Relaxed structures: SnSi3

In SnSi3, a fraction x of the Sn atoms was replaced by C. Every composition used one cell of 16 atoms with 4 of these sites, and the atoms and the lattice relaxed.

SnCSi6 (Pm), relaxed in PBEsol (GPAW):
{"group": "Pm", "cell": {"a": 6.093, "b": 3.631, "c": 6.637, "beta": 90.15}, "sites": [["C", "1b", 0.559, 0.5, 0.9952], ["Si", "1a", 0.0579, 0, 0.8571], ["Si", "1a", 0.4512, 0, 0.8895], ["Si", "1a", 0.9863, 0, 0.5118], ["Si", "1b", 0.0624, 0.5, 0.3098], ["Si", "1b", 0.4393, 0.5, 0.2595], ["Si", "1b", 0.8763, 0.5, 0.0016], ["Sn", "1a", 0.5677, 0, 0.5089]]}
